Relaxed structures: ScTiNi4Ga2

One point defect at a time was put into ScTiNi4Ga2: Sc vacancy; Ni vacancy (next to 3 Ga, 4 Ni, 3 Sc and 1 Ti). The perfect cell has 32 atoms. Its lattice was held, and the atoms relaxed.

ScTiNi4Ga2 (P-6m2), relaxed in r2SCAN (VASP):
{"group": "P-6m2", "cell": {"a": 4.01, "c": 7.85}, "sites": [["Ga", "2i", "2/3", "1/3", 0.2582], ["Ni", "2g", 0, 0, 0.3442], ["Ni", "2h", "1/3", "2/3", 0.1775], ["Sc", "1a", 0, 0, 0], ["Ti", "1d", "1/3", "2/3", 0.5]]}

ScTiNi4Ga2 (P-6m2), relaxed in PBEsol (VASP):
{"group": "P-6m2", "cell": {"a": 4.003, "c": 7.752}, "sites": [["Ga", "2i", "2/3", "1/3", 0.259], ["Ni", "2g", 0, 0, 0.3435], ["Ni", "2h", "1/3", "2/3", 0.1757], ["Sc", "1a", 0, 0, 0], ["Ti", "1d", "1/3", "2/3", 0.5]]}

A neutral Sc vacancy in ScTiNi4Ga2 (P-6m2), 32-atom cell, relaxed in r2SCAN (VASP):
{"group": "P-6m2", "cell": {"a": 8.019, "c": 7.85}, "sites": [["Ga", "2h", "1/3", "2/3", 0.2505], ["Ga", "6n", 0.3337, 0.1669, 0.2569], ["Ni", "2g", 0, 0, 0.3383], ["Ni", "2i", "2/3", "1/3", 0.174], ["Ni", "6n", 0.1651, 0.3301, 0.1789], ["Ni", "6n", 0.5003, 0.0007, 0.3434], ["Sc", "3j", 0.5003, 0.0006, 0], ["Ti", "1f", "2/3", "1/3", 0.5], ["Ti", "3k", 0.1675, 0.3349, 0.5]]}

A neutral Sc vacancy in ScTiNi4Ga2 (P-6m2), 32-atom cell, relaxed in PBEsol (VASP):
{"group": "P-6m2", "cell": {"a": 8.005, "c": 7.752}, "sites": [["Ga", "2h", "1/3", "2/3", 0.2525], ["Ga", "6n", 0.3335, 0.1668, 0.2572], ["Ni", "2g", 0, 0, 0.3378], ["Ni", "2i", "2/3", "1/3", 0.1727], ["Ni", "6n", 0.1651, 0.3302, 0.176], ["Ni", "6n", 0.5003, 0.0007, 0.3429], ["Sc", "3j", 0.5001, 0.0002, 0], ["Ti", "1f", "2/3", "1/3", 0.5], ["Ti", "3k", 0.1669, 0.3338, 0.5]]}

A neutral Ni vacancy (next to 3 Ga, 4 Ni, 3 Sc and 1 Ti) in ScTiNi4Ga2 (P-6m2), 32-atom cell, relaxed in r2SCAN (VASP):
{"group": "P3m1", "cell": {"a": 8.019, "c": 7.85}, "sites": [["Ga", "1c", "2/3", "1/3", 0.2555], ["Ga", "1c", "2/3", "1/3", 0.7381], ["Ga", "3d", 0.1655, 0.3309, 0.2657], ["Ga", "3d", 0.1679, 0.3358, 0.7439], ["Ni", "1a", 0, 0, 0.802], ["Ni", "1b", "1/3", "2/3", 0.3453], ["Ni", "1b", "1/3", "2/3", 0.6564], ["Ni", "3d", 0.0013, 0.5007, 0.1775], ["Ni", "3d", 0.3327, 0.1664, 0.6567], ["Ni", "3d", 0.3358, 0.1679, 0.3432], ["Ni", "3d", 0.5006, 0.0011, 0.8253], ["Sc", "1b", "1/3", "2/3", 0.0032], ["Sc", "3d", 0.3333, 0.1667, 0.9998], ["Ti", "1a", 0, 0, 0.4823], ["Ti", "3d", 0.5002, 0.0004, 0.5019]]}

A neutral Ni vacancy (next to 3 Ga, 4 Ni, 3 Sc and 1 Ti) in ScTiNi4Ga2 (P-6m2), 32-atom cell, relaxed in PBEsol (VASP):
{"group": "P3m1", "cell": {"a": 8.005, "c": 7.752}, "sites": [["Ga", "1a", 0, 0, 0.2616], ["Ga", "1a", 0, 0, 0.7454], ["Ga", "3d", 0.0034, 0.5017, 0.7344], ["Ga", "3d", 0.5012, 0.0025, 0.2577], ["Ni", "1b", "1/3", "2/3", 0.1963], ["Ni", "1c", "2/3", "1/3", 0.3433], ["Ni", "1c", "2/3", "1/3", 0.6557], ["Ni", "3d", 0.165, 0.3299, 0.6567], ["Ni", "3d", 0.1669, 0.3337, 0.3422], ["Ni", "3d", 0.332, 0.166, 0.1729], ["Ni", "3d", 0.3348, 0.1674, 0.8242], ["Sc", "1c", "2/3", "1/3", 0.9971], ["Sc", "3d", 0.1679, 0.3358, 0.9997], ["Ti", "1b", "1/3", "2/3", 0.5174], ["Ti", "3d", 0.3328, 0.1664, 0.4984]]}
